Tetragonal GdFe4Ga8 from first principles

The starting structure is Materials Project mp-1212901.

Method
VASP relaxed the atoms and the lattice in PBE+U, with PBE PAW potentials (Fe_pv, Ga_d, Gd), a 520 eV cutoff, Gaussian smearing of 0.1 eV, U = 6 eV on Gd f and 6×6×6 k-points along the computed cell's own vectors. The spins are collinear and spin–orbit coupling is left out, so no moment has an orbital part. An atom's moment is the part within a sphere round it, so the atoms' moments needn't add up to the cell's. In a test, such moments on V to Ni lay typically 0.2 to 0.4 μB from measured ordered moments. In a test, a search of spin orders like the one below ended with antiparallel spins for three in four known antiferromagnets, and with parallel ones for seven in eight ferromagnets.

Computing times, on virtual CPUs of a shared Intel Xeon server
Method | k-points | Work | Runs | Total CPU time
PBE+U (VASP) | 6×6×6 | 1 cell of 13 atoms, relaxed | 5 | 13 h
A total includes any relaxation, mostly from another method's geometry, and further runs for band edges, spin states, other properties or references, whose cells and meshes can differ.

The PBE+U formation energy is against the pure elements, each relaxed by the same method, and has no fitted corrections. In a test on known compounds, such values lay typically 0.05 eV per atom from measured enthalpies, and over 0.18 in one case of ten. It doesn't show whether the crystal is stable against other compounds.

Structure
The crystal is tetragonal (I4/mmm). Its 13-atom cell in extended XYZ format, in Å:
13
Lattice="-4.376 4.376 2.5351 4.376 -4.376 2.5351 4.376 4.376 -2.5351" pbc="T T T"
Fe 2.188 2.188 1.268
Fe 2.188 2.188 -1.268
Fe 2.188 -2.188 1.268
Fe -2.188 2.188 1.268
Ga 4.376 2.426 0
Ga 0 1.95 2.535
Ga 2.426 4.376 0
Ga 1.95 0 2.535
Ga 0 2.976 0
Ga 0 5.776 0
Ga 2.976 0 0
Ga 5.776 0 0
Gd 0 0 0

Spin moments in μB, in the same order of atoms:
PBE+U: −1.70 −1.70 −1.70 −1.70 0.04 0.04 0.04 0.04 0.03 0.03 0.03 0.03 6.96

Results
Net spin moment of the 13-atom cell: PBE+U gives 0.88 μB
Formation energy: PBE+U gives −0.273 eV/atom
Volume: PBE+U gives 14.94 Å³ per atom

In PBE+U the state given has antiparallel spins that don't cancel, and no gap or one of under 0.1 eV. Its spins started with sizes of 3 μB on Fe and 7 μB on Gd. The crystal was first relaxed from a start with the spin of Gd opposed to those of the 3d metals, and two other patterns of signs were then tried at that geometry. The first state is the one given. The nearest other had parallel spins, with a net moment of 13.28 μB for this cell, and lay 11 meV per atom of Fe or Gd above it. An order that wasn't tried may lie lower. The relaxation kept the symmetry of the atoms and their starting spins. Any distortions of under 0.02 Å were then averaged out.